Relaxed structures: Mg3Ni2In2

In Mg3Ni2In2, every Ni atom was replaced by Cu, Ru or Pt. Each began in the structure of Mg3Ni2In2, and the atoms and the lattice relaxed within its symmetry.

Mg3Ni2In2 (R-3m), relaxed in PBEsol (our DFT code):
{"group": "R-3m", "cell": {"a": 4.489, "c": 20.878}, "sites": [["In", "6c", 0, 0, 0.4005], ["Mg", "3a", 0, 0, 0], ["Mg", "6c", 0, 0, 0.1372], ["Ni", "6c", 0, 0, 0.2644]]}

Mg3Ni2In2 (R-3m), relaxed in BEEF-vdW (VASP):
{"group": "R-3m", "cell": {"a": 4.584, "c": 21.197}, "sites": [["In", "6c", 0, 0, 0.4017], ["Mg", "3a", 0, 0, 0], ["Mg", "6c", 0, 0, 0.1375], ["Ni", "6c", 0, 0, 0.2638]]}

Mg3Ni2In2 (R-3m), relaxed in r2SCAN+rVV10 (our DFT code):
{"group": "R-3m", "cell": {"a": 4.493, "c": 20.885}, "sites": [["In", "6c", 0, 0, 0.4007], ["Mg", "3a", 0, 0, 0], ["Mg", "6c", 0, 0, 0.1371], ["Ni", "6c", 0, 0, 0.2642]]}

Mg3Ni2In2 (R-3m), relaxed in HSE06 (our DFT code):
{"group": "R-3m", "cell": {"a": 4.526, "c": 20.805}, "sites": [["In", "6c", 0, 0, 0.4018], ["Mg", "3a", 0, 0, 0], ["Mg", "6c", 0, 0, 0.138], ["Ni", "6c", 0, 0, 0.2651]]}

Mg3Cu2In2 (R-3m), unstable to distortion according to a learned potential, relaxed in PBEsol (our DFT code):
{"group": "R-3m", "cell": {"a": 4.518, "c": 22.265}, "sites": [["Cu", "6c", 0, 0, 0.2569], ["In", "6c", 0, 0, 0.3989], ["Mg", "3a", 0, 0, 0], ["Mg", "6c", 0, 0, 0.1336]]}

Mg3Cu2In2 (R-3m), unstable to distortion according to a learned potential, relaxed in BEEF-vdW (VASP):
{"group": "R-3m", "cell": {"a": 4.637, "c": 22.666}, "sites": [["Cu", "6c", 0, 0, 0.2552], ["In", "6c", 0, 0, 0.399], ["Mg", "3a", 0, 0, 0], ["Mg", "6c", 0, 0, 0.1337]]}

Mg3Cu2In2 (R-3m), unstable to distortion according to a learned potential, relaxed in r2SCAN+rVV10 (our DFT code):
{"group": "R-3m", "cell": {"a": 4.52, "c": 22.295}, "sites": [["Cu", "6c", 0, 0, 0.2562], ["In", "6c", 0, 0, 0.3985], ["Mg", "3a", 0, 0, 0], ["Mg", "6c", 0, 0, 0.1331]]}

Mg3Cu2In2 (R-3m), unstable to distortion according to a learned potential, relaxed in HSE06 (our DFT code):
{"group": "R-3m", "cell": {"a": 4.578, "c": 22.457}, "sites": [["Cu", "6c", 0, 0, 0.2568], ["In", "6c", 0, 0, 0.3998], ["Mg", "3a", 0, 0, 0], ["Mg", "6c", 0, 0, 0.1335]]}

Mg3Ru2In2 (R-3m), relaxed in PBEsol (our DFT code):
{"group": "R-3m", "cell": {"a": 4.571, "c": 20.621}, "sites": [["In", "6c", 0, 0, 0.41], ["Mg", "3a", 0, 0, 0], ["Mg", "6c", 0, 0, 0.1406], ["Ru", "6c", 0, 0, 0.2764]]}

Mg3Ru2In2 (R-3m), relaxed in BEEF-vdW (VASP):
{"group": "R-3m", "cell": {"a": 4.65, "c": 20.938}, "sites": [["In", "6c", 0, 0, 0.4103], ["Mg", "3a", 0, 0, 0], ["Mg", "6c", 0, 0, 0.1409], ["Ru", "6c", 0, 0, 0.2758]]}

Mg3Ru2In2 (R-3m), relaxed in r2SCAN+rVV10 (our DFT code):
{"group": "R-3m", "cell": {"a": 4.575, "c": 20.633}, "sites": [["In", "6c", 0, 0, 0.4102], ["Mg", "3a", 0, 0, 0], ["Mg", "6c", 0, 0, 0.1405], ["Ru", "6c", 0, 0, 0.2765]]}

Mg3Ru2In2 (R-3m), relaxed in HSE06 (our DFT code):
{"group": "R-3m", "cell": {"a": 4.574, "c": 20.716}, "sites": [["In", "6c", 0, 0, 0.4096], ["Mg", "3a", 0, 0, 0], ["Mg", "6c", 0, 0, 0.1412], ["Ru", "6c", 0, 0, 0.2768]]}

Mg3Pt2In2 (R-3m), relaxed in PBEsol (our DFT code):
{"group": "R-3m", "cell": {"a": 4.619, "c": 21.524}, "sites": [["In", "6c", 0, 0, 0.3973], ["Mg", "3a", 0, 0, 0], ["Mg", "6c", 0, 0, 0.135], ["Pt", "6c", 0, 0, 0.2594]]}

Mg3Pt2In2 (R-3m), relaxed in BEEF-vdW (VASP):
{"group": "R-3m", "cell": {"a": 4.708, "c": 21.859}, "sites": [["In", "6c", 0, 0, 0.3983], ["Mg", "3a", 0, 0, 0], ["Mg", "6c", 0, 0, 0.1349], ["Pt", "6c", 0, 0, 0.2583]]}

Mg3Pt2In2 (R-3m), relaxed in r2SCAN+rVV10 (our DFT code):
{"group": "R-3m", "cell": {"a": 4.619, "c": 21.544}, "sites": [["In", "6c", 0, 0, 0.3968], ["Mg", "3a", 0, 0, 0], ["Mg", "6c", 0, 0, 0.1347], ["Pt", "6c", 0, 0, 0.2585]]}

Mg3Pt2In2 (R-3m), relaxed in HSE06 (our DFT code):
{"group": "R-3m", "cell": {"a": 4.648, "c": 21.491}, "sites": [["In", "6c", 0, 0, 0.3982], ["Mg", "3a", 0, 0, 0], ["Mg", "6c", 0, 0, 0.1353], ["Pt", "6c", 0, 0, 0.2596]]}

Mg3Pt2In2 (R-3m), held on the lattice of Mg3Ni2In2, relaxed in r2SCAN (our DFT code):
{"group": "R-3m", "cell": {"a": 4.504, "c": 21.022}, "sites": [["In", "6c", 0, 0, 0.398], ["Mg", "3a", 0, 0, 0], ["Mg", "6c", 0, 0, 0.1347], ["Pt", "6c", 0, 0, 0.2588]]}

Mg3Pt2In2 (R-3m), held on the lattice of Mg3Ni2In2, relaxed in PBEsol (our DFT code):
{"group": "R-3m", "cell": {"a": 4.489, "c": 20.878}, "sites": [["In", "6c", 0, 0, 0.3992], ["Mg", "3a", 0, 0, 0], ["Mg", "6c", 0, 0, 0.1352], ["Pt", "6c", 0, 0, 0.2601]]}

Mg3Pt2In2 (R-3m), held on the lattice of Mg3Ni2In2, relaxed in BEEF-vdW (VASP):
{"group": "R-3m", "cell": {"a": 4.585, "c": 21.196}, "sites": [["In", "6c", 0, 0, 0.4003], ["Mg", "3a", 0, 0, 0], ["Mg", "6c", 0, 0, 0.1352], ["Pt", "6c", 0, 0, 0.2596]]}

Mg3Pt2In2 (R-3m), held on the lattice of Mg3Ni2In2, relaxed in r2SCAN+rVV10 (our DFT code):
{"group": "R-3m", "cell": {"a": 4.493, "c": 20.883}, "sites": [["In", "6c", 0, 0, 0.3985], ["Mg", "3a", 0, 0, 0], ["Mg", "6c", 0, 0, 0.1349], ["Pt", "6c", 0, 0, 0.2593]]}

Mg3Pt2In2 (R-3m), held on the lattice of Mg3Ni2In2, relaxed in HSE06 (our DFT code):
{"group": "R-3m", "cell": {"a": 4.527, "c": 20.799}, "sites": [["In", "6c", 0, 0, 0.4006], ["Mg", "3a", 0, 0, 0], ["Mg", "6c", 0, 0, 0.1356], ["Pt", "6c", 0, 0, 0.2607]]}
